Relaxed structures: InB5N4P2

In InB5N4P2, every P atom was replaced by As or Sb. Each began in the structure of InB5N4P2, and the atoms and the lattice relaxed within its symmetry.

InB5N4As2 (Cm), held on the lattice of InB5N4P2, relaxed in rev-vdW-DF2 (VASP):
{"group": "Cm", "cell": {"a": 14.202, "b": 2.849, "c": 8.424, "beta": 120.51}, "sites": [["As", "2a", 0.3016, 0.5, 0.362], ["As", "2a", 0.4536, 0, 0.7864], ["B", "2a", 0.0735, 0, 0.9033], ["B", "2a", 0.2473, 0.5, 0.0694], ["B", "2a", 0.2829, 0, 0.8527], ["B", "2a", 0.4216, 0, 0.5164], ["B", "2a", 0.4378, 0.5, 0.1389], ["In", "2a", 0.0872, 0.5, 0.5108], ["N", "2a", 0.1836, 0, 0.0145], ["N", "2a", 0.2069, 0, 0.6677], ["N", "2a", 0.3201, 0.5, 0.9717], ["N", "2a", 0.4838, 0, 0.2063]]}
